Crystal record: SnNiSbF7 (Cmcm)

The starting structure is that of TlCdZrF7 (Cmcm), with Cd replaced by Ni, Zr replaced by Sn, and Tl replaced by Sb.

Method
VASP relaxed the atoms and the lattice in PBE+U, with PBE PAW potentials (F, Ni_pv, Sn_d, Sb), a 520 eV cutoff, Gaussian smearing of 0.05 eV, U = 6.2 eV on Ni d and 4×4×3 k-points along the computed cell's own vectors. r2SCAN was run once at that geometry, with no U, from the same starting spins. The spins are collinear and spin–orbit coupling is left out, so no moment has an orbital part. An atom's moment is the part within a sphere round it, so the atoms' moments needn't add up to the cell's. In a test, such moments on V to Ni lay typically 0.2 to 0.4 μB from measured ordered moments. In a test, a search of spin orders like the one below ended with antiparallel spins for three in four known antiferromagnets, and with parallel ones for seven in eight ferromagnets.

Computing times, on virtual CPUs of a shared Intel Xeon server
Method | k-points | Work | Runs | Total CPU time
PBE+U (VASP) | 4×4×3 | 1 cell of 20 atoms, relaxed | 8 | 7 h
r2SCAN (VASP) | 4×4×3 | 1 cell of 20 atoms, fixed geometry | 1 | 15 h
A total includes any relaxation, mostly from another method's geometry, and further runs for band edges, spin states, other properties or references, whose cells and meshes can differ.

A machine-learned potential finds that the relaxed structure, once disturbed, distorts and gains about 254 meV per atom or more. In a metal, r2SCAN tends to overstate moments. The PBE+U formation energy is against the pure elements, each relaxed by the same method but with no U on Ni. It includes the fitted corrections of Wang et al. (2021) that the Materials Project uses: −0.462 eV for each F and −2.541 eV for each Ni. In a test on known compounds, such values lay typically 0.05 eV per atom from measured enthalpies, and over 0.18 in one case of ten. It doesn't show whether the crystal is stable against other compounds.

Structure
The crystal is orthorhombic, Cmcm (No. 63), with a = 6.687 Å, b = 11.246 Å, c = 7.916 Å. These and the sites are of the conventional cell, and the computed one has 20 atoms.

Element | Site | Position | Spin moment in PBE+U (μB) | Spin moment in r2SCAN (μB)
F | 8f | 0, 0.1992, 0.5043 | 0.01 | 0.03
F | 8g | 0.3176, 0.1049, 1/4 | 0.00 | 0.04
F | 8g | 0.1960, 0.3221, 1/4 | 0.02 | 0.06
F | 4c | 0, 0.0113, 3/4 | 0.01 | 0.03
Ni | 4c | 0, 0.1869, 3/4 | 1.83 | 1.72
Sn | 4c | 0, 0.1725, 1/4 | −0.01 | −0.01
Sb | 4b | 0, 1/2, 0 | −0.02 | 0.70

Results
Property | Method and value
Net spin moment of the 20-atom cell | PBE+U gives 3.77 μB, r2SCAN gives 7.13 μB
Formation energy | PBE+U gives −2.138 eV/atom
Volume | PBE+U gives 14.88 Å³ per atom

In PBE+U the state given has parallel spins, and no gap or one of under 0.1 eV. Its spins started with sizes of 3 μB on Ni. The crystal was first relaxed from a start with parallel spins, and one other pattern of signs was then tried at that geometry. The first state is the one given. The other had antiparallel spins that cancel, and lay 2 meV per atom of Ni above it. So small a difference leaves the true order open. The relaxation kept the symmetry of the atoms and their starting spins. Any distortions of under 0.02 Å were then averaged out. r2SCAN reached another spin state than PBE+U did.